Relaxed structures: HfRhSb

In HfRhSb, every Sb atom was replaced by P or Bi. Each began in the structure of HfRhSb, and the atoms and the lattice relaxed within its symmetry.

HfRhSb (F-43m), relaxed in r2SCAN (our DFT code):
{"group": "F-43m", "cell": {"a": 6.265}, "sites": [["Hf", "4a", 0, 0, 0], ["Rh", "4c", 0.25, 0.25, 0.25], ["Sb", "4b", 0, 0, 0.5]]}

HfRhSb (F-43m), relaxed in PBEsol (our DFT code):
{"group": "F-43m", "cell": {"a": 6.228}, "sites": [["Hf", "4a", 0, 0, 0], ["Rh", "4c", 0.25, 0.25, 0.25], ["Sb", "4b", 0, 0, 0.5]]}

HfRhSb (F-43m), relaxed in LDA (VASP):
{"group": "F-43m", "cell": {"a": 6.187}, "sites": [["Hf", "4a", 0, 0, 0], ["Rh", "4c", 0.25, 0.25, 0.25], ["Sb", "4b", 0, 0, 0.5]]}

HfRhSb (F-43m), relaxed in rSCAN (GPAW):
{"group": "F-43m", "cell": {"a": 6.268}, "sites": [["Hf", "4a", 0, 0, 0], ["Rh", "4c", 0.25, 0.25, 0.25], ["Sb", "4b", 0, 0, 0.5]]}

HfRhP (F-43m), relaxed in PBEsol (our DFT code):
{"group": "F-43m", "cell": {"a": 5.899}, "sites": [["Hf", "4a", 0, 0, 0], ["P", "4b", 0, 0, 0.5], ["Rh", "4c", 0.25, 0.25, 0.25]]}

HfRhP (F-43m), relaxed in LDA (VASP):
{"group": "F-43m", "cell": {"a": 5.861}, "sites": [["Hf", "4a", 0, 0, 0], ["P", "4b", 0, 0, 0.5], ["Rh", "4c", 0.25, 0.25, 0.25]]}

HfRhP (F-43m), relaxed in rSCAN (GPAW):
{"group": "F-43m", "cell": {"a": 5.938}, "sites": [["Hf", "4a", 0, 0, 0], ["P", "4b", 0, 0, 0.5], ["Rh", "4c", 0.25, 0.25, 0.25]]}

HfRhBi (F-43m), relaxed in rSCAN (GPAW):
{"group": "F-43m", "cell": {"a": 6.386}, "sites": [["Bi", "4b", 0, 0, 0.5], ["Hf", "4a", 0, 0, 0], ["Rh", "4c", 0.25, 0.25, 0.25]]}

HfRhBi (F-43m), held on the lattice of HfRhSb, relaxed in r2SCAN (our DFT code):
{"group": "F-43m", "cell": {"a": 6.265}, "sites": [["Bi", "4b", 0, 0, 0.5], ["Hf", "4a", 0, 0, 0], ["Rh", "4c", 0.25, 0.25, 0.25]]}

HfRhBi (F-43m), held on the lattice of HfRhSb, relaxed in PBEsol (our DFT code):
{"group": "F-43m", "cell": {"a": 6.228}, "sites": [["Bi", "4b", 0, 0, 0.5], ["Hf", "4a", 0, 0, 0], ["Rh", "4c", 0.25, 0.25, 0.25]]}

HfRhBi (F-43m), held on the lattice of HfRhSb, relaxed in LDA (VASP):
{"group": "F-43m", "cell": {"a": 6.187}, "sites": [["Bi", "4b", 0, 0, 0.5], ["Hf", "4a", 0, 0, 0], ["Rh", "4c", 0.25, 0.25, 0.25]]}

HfRhBi (F-43m), held on the lattice of HfRhSb, relaxed in rSCAN (GPAW):
{"group": "F-43m", "cell": {"a": 6.268}, "sites": [["Bi", "4b", 0, 0, 0.5], ["Hf", "4a", 0, 0, 0], ["Rh", "4c", 0.25, 0.25, 0.25]]}
